Relaxed structures: KGdTe2

In KGdTe2, every Gd atom was replaced by Dy or Lu. Each began in the structure of KGdTe2, and the atoms and the lattice relaxed within its symmetry.

KGdTe2 (R-3m), spin-polarized, relaxed in vdW-DF-cx+U (VASP):
{"group": "R-3m", "cell": {"a": 4.473, "c": 24.42}, "sites": [["Gd", "3b", 0, 0, 0.5], ["K", "3a", 0, 0, 0], ["Te", "6c", 0, 0, 0.2376]]}

KGdTe2 (R-3m), spin-polarized, relaxed in r2SCAN (our DFT code):
{"group": "R-3m", "cell": {"a": 4.532, "c": 24.512}, "sites": [["Gd", "3b", 0, 0, 0.5], ["K", "3a", 0, 0, 0], ["Te", "6c", 0, 0, 0.2371]]}

KGdTe2 (R-3m), spin-polarized, relaxed in CAM-B3LYP (VASP):
{"group": "R-3m", "cell": {"a": 4.54, "c": 24.717}, "sites": [["Gd", "3b", 0, 0, 0.5], ["K", "3a", 0, 0, 0], ["Te", "6c", 0, 0, 0.2369]]}

KDyTe2 (R-3m), spin-polarized, relaxed in r2SCAN (our DFT code):
{"group": "R-3m", "cell": {"a": 4.478, "c": 24.809}, "sites": [["Dy", "3b", 0, 0, 0.5], ["K", "3a", 0, 0, 0], ["Te", "6c", 0, 0, 0.237]]}

KLuTe2 (R-3m), relaxed in vdW-DF-cx+U (VASP):
{"group": "R-3m", "cell": {"a": 4.363, "c": 24.396}, "sites": [["K", "3a", 0, 0, 0], ["Lu", "3b", 0, 0, 0.5], ["Te", "6c", 0, 0, 0.2356]]}

KLuTe2 (R-3m), relaxed in BEEF-vdW (VASP):
{"group": "R-3m", "cell": {"a": 4.472, "c": 24.838}, "sites": [["K", "3a", 0, 0, 0], ["Lu", "3b", 0, 0, 0.5], ["Te", "6c", 0, 0, 0.2349]]}

KLuTe2 (R-3m), relaxed in CAM-B3LYP (VASP):
{"group": "R-3m", "cell": {"a": 4.429, "c": 24.676}, "sites": [["K", "3a", 0, 0, 0], ["Lu", "3b", 0, 0, 0.5], ["Te", "6c", 0, 0, 0.2352]]}

KLuTe2 (R-3m), held on the lattice of KGdTe2, relaxed in PBEsol (our DFT code):
{"group": "R-3m", "cell": {"a": 4.462, "c": 24.27}, "sites": [["K", "3a", 0, 0, 0], ["Lu", "3b", 0, 0, 0.5], ["Te", "6c", 0, 0, 0.2342]]}

KLuTe2 (R-3m), held on the lattice of KGdTe2, relaxed in vdW-DF-cx+U (VASP):
{"group": "R-3m", "cell": {"a": 4.474, "c": 24.414}, "sites": [["K", "3a", 0, 0, 0], ["Lu", "3b", 0, 0, 0.5], ["Te", "6c", 0, 0, 0.2343]]}

KLuTe2 (R-3m), held on the lattice of KGdTe2, relaxed in r2SCAN (our DFT code):
{"group": "R-3m", "cell": {"a": 4.532, "c": 24.511}, "sites": [["K", "3a", 0, 0, 0], ["Lu", "3b", 0, 0, 0.5], ["Te", "6c", 0, 0, 0.2339]]}
